Monoclinic Co6Al7Ga from first principles

Co6Al7Ga was derived from Co3Ga4 (R-3m) by replacing 87.5% of the Ga by Al in an ordered pattern.

r2SCAN: meta-GGA DFT (our DFT code), gave the structure
HSE06: hybrid DFT (our DFT code), at the r2SCAN geometry
PBEsol: plane-wave DFT (our DFT code), relaxed for itself

Computing times, on virtual CPUs of a shared Intel Xeon server
Method | k-points | One run
r2SCAN (our DFT code) | 8×5×5 | 4.2 min on 2 CPUs
r2SCAN (GPAW) | 8×5×5 | not given
PBEsol (our DFT code) | 8×5×5 | 2.9 min on 2 CPUs
r2SCAN+rVV10 (our DFT code) | 8×5×5 | 7.7 min on 1 CPU
HSE06 (our DFT code) | 8×5×5 | 9.7 min on 6 CPUs
HISS (our DFT code) | 8×5×5 | 9.2 min on 6 CPUs
One run is the wall time to compute the 14-atom cell from scratch, at fixed geometry with those k-points, plus any analysis of its bands, orbitals and charges, which differs between methods.

The properties listed below are for a state with no moment on Co. HSE06 tends to make a metal's bands too wide and its moments too large, so a GGA is often nearer to measurement. The density of states is a broadened average over interpolated bands, and can be 20% or more from the value at the Fermi level itself. The k-mesh alone can make changes of about 3% in the density of states, so its trend here is hardly resolved.

data_Co6Al7Ga
_symmetry_space_group_name_H-M 'Pm'
_symmetry_Int_Tables_number 6
_cell_length_a 6.808
_cell_length_b 3.998
_cell_length_c 6.928
_cell_angle_alpha 90
_cell_angle_beta 109.86
_cell_angle_gamma 90
loop_
_atom_site_label
_atom_site_fract_x
_atom_site_fract_y
_atom_site_fract_z
Co1 0.0002 0 0.0005
Co2 0.9985 0.5 0.4991
Co3 0.7651 0 0.2556
Co4 0.7641 0.5 0.754
Co5 0.2361 0 0.7455
Co6 0.2367 0.5 0.2456
Al1 0.3857 0 0.1275
Al2 0.385 0.5 0.6295
Al3 0.6146 0 0.8721
Ga1 0.6131 0.5 0.3704
Al4 0.1414 0.5 0.8804
Al5 0.1413 0 0.3806
Al6 0.8589 0.5 0.1185
Al7 0.8593 0 0.6208

Method | Formation energy (eV/atom) | Volume per atom (Å³) | Density of states within 0.4 eV of E_F (states/eV per atom)
r2SCAN | −0.387 | 12.67 | 0.66
HSE06 | n/a | n/a | 0.46
PBEsol | −0.479 | 12.63 | 0.71

It has no band gap in r2SCAN, and the states at the Fermi level are mainly Co d. It has none in HSE06 or HISS either.

Its r2SCAN energy of mixing from Co3Ga4 and Co3Al4 in the R-3m structure is −6 meV/atom.